Relaxed structures: SrHfBi2Sb4

Hydrostatic pressure was applied to SrHfBi2Sb4. The atoms and the lattice relaxed at each pressure.

SrHfBi2Sb4 (P4/mmm), at 1 GPa, relaxed in PBEsol (VASP):
{"group": "P4/mmm", "cell": {"a": 5.148, "c": 8.073}, "sites": [["Bi", "1c", 0.5, 0.5, 0], ["Bi", "1d", 0.5, 0.5, 0.5], ["Hf", "1a", 0, 0, 0], ["Sb", "4i", 0, 0.5, 0.2244], ["Sr", "1b", 0, 0, 0.5]]}

SrHfBi2Sb4 (P4/mmm), at 2 GPa, relaxed in PBEsol (VASP):
{"group": "P4/mmm", "cell": {"a": 5.121, "c": 8.037}, "sites": [["Bi", "1c", 0.5, 0.5, 0], ["Bi", "1d", 0.5, 0.5, 0.5], ["Hf", "1a", 0, 0, 0], ["Sb", "4i", 0, 0.5, 0.2254], ["Sr", "1b", 0, 0, 0.5]]}

SrHfBi2Sb4 (P4/mmm), at 3 GPa, relaxed in PBEsol (VASP):
{"group": "P4/mmm", "cell": {"a": 5.097, "c": 8.003}, "sites": [["Bi", "1c", 0.5, 0.5, 0], ["Bi", "1d", 0.5, 0.5, 0.5], ["Hf", "1a", 0, 0, 0], ["Sb", "4i", 0, 0.5, 0.2262], ["Sr", "1b", 0, 0, 0.5]]}

SrHfBi2Sb4 (P4/mmm), at 4 GPa, relaxed in PBEsol (VASP):
{"group": "P4/mmm", "cell": {"a": 5.075, "c": 7.97}, "sites": [["Bi", "1c", 0.5, 0.5, 0], ["Bi", "1d", 0.5, 0.5, 0.5], ["Hf", "1a", 0, 0, 0], ["Sb", "4i", 0, 0.5, 0.227], ["Sr", "1b", 0, 0, 0.5]]}
